Relaxed structures: PtCoO2

In PtCoO2, every O atom was replaced by Se or Te. Each began in the structure of PtCoO2, and the atoms and the lattice relaxed within its symmetry.

PtCoO2 (R-3m), relaxed in PBE (VASP):
{"group": "R-3m", "cell": {"a": 2.853, "c": 17.915}, "sites": [["Co", "3b", 0, 0, 0.5], ["O", "6c", 0, 0, 0.1123], ["Pt", "3a", 0, 0, 0]]}

PtCoSe2 (R-3m), unstable to distortion according to a learned potential, relaxed in PBEsol (Quantum ESPRESSO):
{"group": "R-3m", "cell": {"a": 3.296, "c": 22.041}, "sites": [["Co", "3b", 0, 0, 0.5], ["Pt", "3a", 0, 0, 0], ["Se", "6c", 0, 0, 0.1073]]}

PtCoTe2 (R-3m), unstable to distortion according to a learned potential, relaxed in PBE (VASP):
{"group": "R-3m", "cell": {"a": 3.629, "c": 23.731}, "sites": [["Co", "3b", 0, 0, 0.5], ["Pt", "3a", 0, 0, 0], ["Te", "6c", 0, 0, 0.1072]]}
